Computed properties of Sr3Sc2S6 (I4/mmm)

This crystal was derived from Ba3Y2S6 (I4/mmm; itself made from Ba3In2O6 by substitution) by replacing Y by Sc, then replacing Ba by Sr.

We optimised the atoms and lattice with plane-wave PBEsol in VASP, keeping the symmetry. For comparison we relaxed it with the machine-learned potential PET-MAD-S 1.6.

Computing times, on virtual CPUs of a shared server
Method | k-points | One run
PBEsol (VASP) | 5×5×5 | 3.2 min on 2 CPUs
PET-MAD-S 1.6 | n/a | under 1 s on 1 CPU
One run is the wall time to compute the 11-atom cell from scratch, at fixed geometry with those k-points, plus any analysis of its bands, orbitals and charges, which differs between methods.

A machine-learned potential finds that this structure, once disturbed, distorts and gains at least 8 meV per atom. The formation energy's elemental references include the S8 molecule.

The crystal is tetragonal (I4/mmm). Its primitive cell in extended XYZ format, in Å:
11
Lattice="0 0 4.8298 4.8298 0 0 2.4149 11.7159 2.4149" pbc="T T T"
S 2.415 6.951 2.415
S 4.83 4.765 4.83
S 2.415 9.827 4.83
S 4.83 9.827 2.415
S 4.83 1.889 2.415
S 2.415 1.889 4.83
Sc 2.415 9.299 2.415
Sc 4.83 2.417 4.83
Sr 2.415 4.061 2.415
Sr 4.83 7.655 4.83
Sr 2.415 0 2.415

Sc has 5 S at 2.35 to 2.47 Å.

Property | PBEsol | PET-MAD-S 1.6
Band gap (eV) | 1.05 | n/a
Formation energy (eV/atom) | −1.991 | −2.280
Volume per atom (Å³) | 24.85 | 25.67
Bulk modulus (GPa) | n/a | 53
Harmonic-mean electron mass (m_e) | 0.950 | n/a
Harmonic-mean hole mass (m_e) | 0.57 | n/a

In PBEsol the gap is direct; the valence edge is mainly S p.

At 0 K, PET-MAD-S 1.6 finds it unstable, with imaginary vibration in a supercell of 44 atoms (down to 57i cm⁻¹).